Computed properties of La2RhNiB2N2 (P-4m2)

The starting structure is a calculated one from the Open Quantum Materials Database.

The geometry is from r2SCAN (our DFT code, 500 eV cutoff) under symmetry constraints. Values from the hybrid HSE06 (our DFT code) and PBEsol (our DFT code) follow a separate relaxation.

Computing times, on virtual CPUs of a shared AMD EPYC server
Method | k-points | One run
r2SCAN (our DFT code) | 9×9×5 | 53 s on 1 CPU
PBEsol (our DFT code) | 9×9×5 | 26 s on 1 CPU
MS0 (VASP) | 9×9×5 | not given
SCAN (VASP) | 9×9×5 | not given
HSE06 (our DFT code) | 7×7×4 | 90 s on 2 CPUs
HISS+SOC (our DFT code) | 7×7×4 | 2.3 min on 8 CPUs
PBEsol+DMFT (w2dynamics) | 10×10×4 | not given
One run is the wall time to compute the 8-atom cell from scratch, at fixed geometry with those k-points, plus any analysis of its bands, orbitals and charges, which differs between methods. DMFT's k-points and times are for primitive cells, which can have fewer atoms, and one run covers its bands and all the iterations of its loop.

The properties listed below are for a state with no moment on Ni. The resistivity is only the part that phonons cause in a perfect, ordered crystal, by the Boltzmann equation with harmonic phonons and no thermal expansion. In tests, half of 74 compounds measured 1.1 to 2 times r2SCAN's value, or 1.2 to 2.1 times PBEsol's, in part from their defects. A quarter measured more, carbides often several times as much, and a few about a third less than was computed. The mean over directions is the inverse of the mean conductivity, and is near a polycrystal's value. HSE06 tends to make a metal's bands too wide and its moments too large, so a GGA is often nearer to measurement. The density of states is a broadened average over interpolated bands, and can be 20% or more from the value at the Fermi level itself.

Tetragonal, P-4m2 (No. 115), with a = 3.774 Å, c = 7.567 Å
B 2g (1/2, 0, 0.145)
N 2g (1/2, 0, 0.338)
Ni 1a (0, 0, 0)
Rh 1b (1/2, 1/2, 0)
La 2g (0, 1/2, 0.327)

Formation energy (eV/atom): r2SCAN gives −1.162, HSE06 gives −1.119, PBEsol gives −1.120
Volume per atom (Å³): r2SCAN gives 13.47, HSE06 gives 13.32, PBEsol gives 13.14
Resistivity from phonons at 300 K (mean over directions), in μΩ cm: r2SCAN gives 23.5, PBEsol gives 18.9
Bulk modulus (GPa): HSE06 gives 169, PBEsol gives 176
Density of states at E_F (states/eV per atom): r2SCAN gives 0.28, HSE06 gives 0.21, PBEsol gives 0.28

It has no band gap in r2SCAN. It has none in HSE06 or HISS+SOC either. Dynamical mean-field theory (PBEsol+DMFT in w2dynamics; U = 8.9 eV and J = 0.93 eV on Ni d; U = 4.5 eV and J = 0.67 eV on Rh d; a static U of 6 eV on N p; no 4f states) describes the paramagnet at 600 K. Such results depend on U and J, and some true Mott insulators stay metals. The paramagnet is a Fermi liquid. It has a mass enhancement of 1.1 and no large unscreened d moment.

At 0 K, r2SCAN finds no imaginary vibration in a supercell of 256 atoms.